Relaxed structures: NaInS2

Biaxial strain was applied to NaInS2 in the (0001) plane. Positive strain is tensile. The atoms and the rest of the lattice relaxed, so that the only stress is the imposed one.

NaInS2 (R-3m), +1% biaxial strain in the (0001) plane, relaxed in PBEsol:
{"group": "R-3m", "cell": {"a": 3.838, "c": 19.755}, "sites": [["In", "3a", 0, 0, 0], ["Na", "3b", 0, 0, 0.5], ["S", "6c", 0, 0, 0.2603]]}

NaInS2 (R-3m), +2% biaxial strain in the (0001) plane, relaxed in PBEsol:
{"group": "R-3m", "cell": {"a": 3.876, "c": 19.616}, "sites": [["In", "3a", 0, 0, 0], ["Na", "3b", 0, 0, 0.5], ["S", "6c", 0, 0, 0.2604]]}

NaInS2 (R-3m), +3% biaxial strain in the (0001) plane, relaxed in PBEsol:
{"group": "R-3m", "cell": {"a": 3.914, "c": 19.475}, "sites": [["In", "3a", 0, 0, 0], ["Na", "3b", 0, 0, 0.5], ["S", "6c", 0, 0, 0.2606]]}

NaInS2 (R-3m), +3% biaxial strain in the (0001) plane, other dimensions held, relaxed in PBEsol:
{"group": "R-3m", "cell": {"a": 3.914, "c": 19.894}, "sites": [["In", "3a", 0, 0, 0], ["Na", "3b", 0, 0, 0.5], ["S", "6c", 0, 0, 0.2616]]}
